Tetragonal Mo2Ni11PdZn2 from first principles

This crystal was modelled from MoPd6Zn (P4/mmm) by replacing 91.7% of the Pd by Ni in an ordered pattern.

Method
r2SCAN: meta-GGA DFT (VASP), gave the structure
PBEsol: plane-wave DFT (VASP), relaxed for itself
PET-OMat-S: machine-learned potential, relaxed for itself
BEEF-vdW: plane-wave DFT (VASP), relaxed for itself

Computing times, on virtual CPUs of a shared Intel Xeon server
Method | k-points | One run
r2SCAN (VASP) | 6×6×6 | 2.9 min on 12 CPUs
PBEsol (VASP) | 6×6×6 | 2.2 min on 4 CPUs
BEEF-vdW (VASP) | 6×6×6 | 3.2 min on 8 CPUs
PET-OMat-S | n/a | under 1 s on 1 CPU
One run is the wall time to compute the 16-atom cell from scratch, at fixed geometry with those k-points, plus any analysis of its bands, orbitals and charges, which differs between methods.

The properties listed below are for a state with no moment on Ni. BEEF-vdW is a GGA with nonlocal correlation for dispersion forces, fitted with surface chemistry in mind. The density of states is a broadened average over interpolated bands, and can be 20% or more from the value at the Fermi level itself.

Structure
Tetragonal, I4/mmm (No. 139), with a = 5.154 Å, c = 13.974 Å
Zn 4d (0, 1/2, 1/4)
Mo 4c (0, 1/2, 0)
Ni 2a (0, 0, 0), 4e (0, 0, 0.2518), 16m (0.245, 0.245, 0.1265)
Pd 2b (0, 0, 1/2)

Stability
At 0 K, PET-OMat-S finds no imaginary vibration in a supercell of 64 atoms. Its r2SCAN energy of mixing from MoPd6Zn and MoNi6Zn in the P4/mmm structure is +47 meV/atom.

Properties
Formation energy (eV/atom): r2SCAN gives −0.073, PBEsol gives −0.129, PET-OMat-S gives −0.106, BEEF-vdW gives −0.097
Volume per atom (Å³): r2SCAN gives 11.60, PBEsol gives 11.46, PET-OMat-S gives 11.90, BEEF-vdW gives 12.15
Bulk modulus (GPa): PET-OMat-S gives 192
Density of states within 0.4 eV of E_F (states/eV per atom): r2SCAN gives 0.71, PBEsol gives 0.75, BEEF-vdW gives 0.85

It has no band gap in r2SCAN, and the states at the Fermi level are mainly Ni d and Mo d.